Relaxed structures: YbF3

In YbF3, one F atom in 24 (2-fold site) was replaced by O, S or Br. All runs used one cell of 32 atoms, in which the atoms and the lattice relaxed.

YbF3 (Pnma), relaxed in r2SCAN (VASP):
{"group": "Pnma", "cell": {"a": 6.054, "b": 6.698, "c": 4.463}, "sites": [["F", "4c", 0.0292, 0.75, 0.3883], ["F", "8d", 0.1648, 0.5626, 0.8607], ["Yb", "4c", 0.1325, 0.25, 0.0492]]}

Br substituting for F (2-fold site) in YbF3 (Pnma), 1 in 24, relaxed in PBEsol (VASP) (doubtful):
32
Lattice="-6.0425 0 -4.5333 6.2225 0 -4.7638 0.09 -6.6724 -4.6485" pbc="T T T"
F -0.075 -5.004 -10.788
F 1.116 -2.874 -9.991
Br 3.255 -5.004 -9.785
F -3.018 -5.004 -9.687
Yb -0.645 -1.616 -9.484
Yb 0.837 -5.004 -8.851
F -0.887 -6.316 -8.645
F 5.48 -6.254 -8.601
F -0.887 -3.693 -8.645
F -3.961 -6.268 -7.658
F -3.961 -3.741 -7.658
F 0.426 -1.708 -7.635
F 2.16 -6.252 -7.515
Yb -2.162 -5.004 -7.506
F 2.16 -3.757 -7.515
Yb 4.085 -5.004 -7.144
Yb 2.365 -1.645 -6.804
Yb -3.767 -1.691 -6.689
F -0.122 -5.004 -6.592
F 4.253 -0.476 -6.506
F -1.88 -2.86 -6.391
F 4.17 -2.923 -6.344
F -1.962 -0.414 -6.228
F 1.054 -2.936 -5.403
F 1.026 -0.462 -5.342
F -5.079 -0.4 -5.288
Yb -0.735 -1.72 -4.836
Yb 0.883 -5.004 -4.61
F 3.365 -1.596 -4.141
F -2.768 -1.74 -4.026
F -0.743 -3.754 -3.837
F 0.336 -1.628 -2.986

Br substituting for F (2-fold site) in YbF3 (Pnma), 1 in 24, relaxed in r2SCAN (VASP):
32
Lattice="-6.0647 0 -4.5314 6.2505 0 -4.7686 0.0929 -6.6905 -4.65" pbc="T T T"
F -0.064 -5.018 -10.794
F 1.123 -2.88 -9.991
Br 3.267 -5.018 -9.792
F -3.025 -5.018 -9.689
Yb -0.642 -1.621 -9.487
Yb 0.845 -5.018 -8.849
F -0.887 -6.329 -8.651
F -0.887 -3.707 -8.651
F 5.51 -6.273 -8.606
F -3.971 -6.287 -7.657
F -3.971 -3.749 -7.657
F 0.431 -1.716 -7.631
F 2.168 -6.269 -7.512
Yb -2.166 -5.018 -7.51
F 2.168 -3.766 -7.512
Yb 4.112 -5.018 -7.145
Yb 2.377 -1.651 -6.802
Yb -3.781 -1.694 -6.683
F -0.12 -5.018 -6.592
F 4.279 -0.483 -6.518
F -1.879 -2.862 -6.4
F 4.195 -2.932 -6.353
F -1.963 -0.413 -6.235
F 1.062 -2.944 -5.399
F 1.03 -0.466 -5.341
F -5.095 -0.401 -5.28
Yb -0.735 -1.724 -4.837
Yb 0.89 -5.018 -4.607
F 3.374 -1.6 -4.16
F -2.784 -1.745 -4.041
F -0.74 -3.763 -3.837
F 0.338 -1.63 -2.981
